Computed properties of ZrTaW8 (P-1)

ZrTaW8 was modelled from TiW4 (C2/m) by replacing 50% of the Ti by Ta in an ordered pattern, then replacing Ti by Zr.

r2SCAN: meta-GGA DFT, gave the structure
PBEsol: plane-wave DFT, relaxed for itself
PET-MAD-S 1.6: machine-learned potential, relaxed for itself

Computing times, on virtual CPUs of a shared AMD EPYC server
Method | k-points | One run
r2SCAN | 8×7×5 | 2.2 min on 1 CPU
PBEsol | 8×7×5 | 95 s on 1 CPU
HSE06 | 8×7×5 | 1.8 min on 8 CPUs
PET-MAD-S 1.6 | n/a | under 1 s on 1 CPU
One run is the wall time to compute the 10-atom cell from scratch, at fixed geometry with those k-points, plus any analysis of its bands, orbitals and charges, which differs between methods.

The density of states is a broadened average over interpolated bands, and can be 20% or more from the value at the Fermi level itself.

data_ZrTaW8
_symmetry_space_group_name_H-M 'P-1'
_symmetry_Int_Tables_number 2
_cell_length_a 5.317
_cell_length_b 5.318
_cell_length_c 6.979
_cell_angle_alpha 78.03
_cell_angle_beta 69.8
_cell_angle_gamma 63.25
loop_
_atom_site_label
_atom_site_fract_x
_atom_site_fract_y
_atom_site_fract_z
Ta1 0 0 0
Zr1 0.5 0.5 0
W1 0.5022 0.2955 0.4041
W2 0.0022 0.797 0.4019
W3 0.5037 0.0958 0.793
W4 0.0072 0.5999 0.7939

At 0 K, r2SCAN finds no imaginary vibration at the zone centre.

Property | Method and value
Formation energy (eV/atom) | r2SCAN gives 0.020, PBEsol gives −0.002, PET-MAD-S 1.6 gives 0.004
Volume per atom (Å³) | r2SCAN gives 16.51, PBEsol gives 16.24, PET-MAD-S 1.6 gives 16.61
Bulk modulus (GPa) | PBEsol gives 278, PET-MAD-S 1.6 gives 209
Density of states at E_F (states/eV per atom) | r2SCAN gives 0.43, PBEsol gives 0.45
Shear modulus (GPa) | PBEsol gives 122, PET-MAD-S 1.6 gives 102
Debye temperature from elasticity (K) | PBEsol gives 344, PET-MAD-S 1.6 gives 315
Highest phonon at Γ (cm⁻¹) | r2SCAN gives 275, PBEsol gives 275, PET-MAD-S 1.6 gives 253

It has no band gap in r2SCAN. It has none in HSE06 either.